Relaxed structures from a DFT study of H on O's site in Cu2O (Pn-3m)

They can include metastable forms and reference structures, such as a clean host or a free molecule. Learned potentials proposed many of the starting structures, and made any amorphous part.

A periodic cell (Cu36HO17, net moment 1 μB), relaxed in DD-RSH-CAM:
54
Lattice="0 -4.2466 -8.4931 -8.4931 0 4.2466 -4.2466 8.4931 0" pbc="T T T"
O -3.168 1.079 -7.465
Cu -4.225 2.138 -6.401
Cu -6.306 4.296 -6.381
Cu -4.305 -2.139 -6.282
Cu -2.145 0.025 -6.348
O -9.447 3.063 -5.428
O -5.3 3.167 -5.321
O -5.425 -1.157 -5.185
O -1.139 -1.016 -5.229
Cu -10.549 2.058 -4.325
Cu -2.173 2.167 -4.284
Cu -8.47 4.178 -4.31
Cu -4.24 4.281 -4.297
Cu -2.188 -2.116 -4.209
Cu -8.468 -0.046 -4.207
Cu -4.312 -0.046 -4.203
Cu -6.387 2.126 -4.229
Cu -8.414 -3.98 -3.994
Cu -6.609 -2.182 -3.972
H -10.944 4.576 -3.922
O -3.167 1.027 -3.199
O -7.507 5.283 -3.183
O -7.473 1.082 -3.136
Cu -4.23 2.101 -2.152
Cu -6.394 4.226 -2.154
Cu -10.865 4.504 -2.192
Cu -8.454 -2.129 -2.127
Cu -4.312 -2.138 -2.126
Cu -6.428 -0.043 -2.119
Cu -2.065 0.046 -2.065
Cu -8.592 2.185 -2.138
Cu -4.22 6.453 -2.073
O -9.699 3.287 -1.152
O -5.295 3.175 -1.103
O -5.314 -1.041 -1.04
O -5.184 7.569 -0.963
Cu -8.525 4.241 -0.089
Cu -8.515 0.015 0.04
Cu -4.22 0.024 0.017
Cu -6.339 2.107 -0.013
Cu -4.223 4.241 -0.037
Cu -10.668 6.355 -0.05
Cu -6.263 6.412 -0.013
Cu -2.054 2.129 0.054
O -7.317 5.215 0.938
O -7.394 1.051 1.078
O -3.178 1.116 1.106
O -11.719 5.333 1.071
Cu -8.381 6.264 2.004
Cu -6.3 -0.072 2.063
Cu -8.455 2.105 2.141
Cu -6.361 4.169 2.139
Cu -10.626 4.256 2.122
O -9.533 3.18 3.172

A periodic cell (Cu36HO17, charge -1), relaxed in DD-RSH-CAM:
54
Lattice="0 -4.2466 -8.4931 -8.4931 0 4.2466 -4.2466 8.4931 0" pbc="T T T"
O -3.163 1.079 -7.476
Cu -4.221 2.129 -6.402
Cu -6.296 4.297 -6.359
Cu -4.336 -2.126 -6.254
Cu -2.15 0.026 -6.344
O -9.391 3.007 -5.485
O -5.31 3.115 -5.302
O -1.137 -1.022 -5.232
O -5.457 -1.143 -5.147
Cu -10.54 2.072 -4.343
Cu -2.19 2.16 -4.276
Cu -8.508 4.178 -4.309
Cu -4.253 4.262 -4.287
Cu -2.205 -2.102 -4.202
Cu -8.466 -0.036 -4.216
Cu -4.323 -0.046 -4.184
Cu -6.411 2.112 -4.209
H -10.81 4.426 -4.057
Cu -8.359 -3.977 -3.988
Cu -6.605 -2.257 -3.975
O -3.176 1.025 -3.186
O -7.532 5.299 -3.177
O -7.51 1.113 -3.108
Cu -10.869 4.497 -2.254
Cu -8.433 -2.146 -2.13
Cu -4.33 -2.116 -2.111
Cu -6.428 -0.016 -2.097
Cu -2.067 0.054 -2.06
Cu -4.243 2.108 -2.146
Cu -8.632 2.211 -2.122
Cu -6.417 4.246 -2.147
Cu -4.232 6.473 -2.057
O -5.31 3.19 -1.104
O -9.747 3.309 -1.134
O -5.284 -1.002 -1.001
O -5.186 7.602 -0.945
Cu -8.529 4.235 -0.105
Cu -8.524 0.018 0.045
Cu -6.34 2.116 -0.006
Cu -4.236 4.253 -0.04
Cu -10.668 6.359 -0.037
Cu -6.246 6.408 -0.031
Cu -4.19 0.057 0.051
Cu -2.045 2.156 0.057
O -7.277 5.176 0.889
O -7.384 1.043 1.078
O -3.182 1.157 1.147
O -11.752 5.345 1.093
Cu -8.336 6.221 1.953
Cu -6.275 -0.08 2.069
Cu -8.448 2.103 2.135
Cu -6.354 4.155 2.13
Cu -10.639 4.272 2.105
O -9.532 3.2 3.127
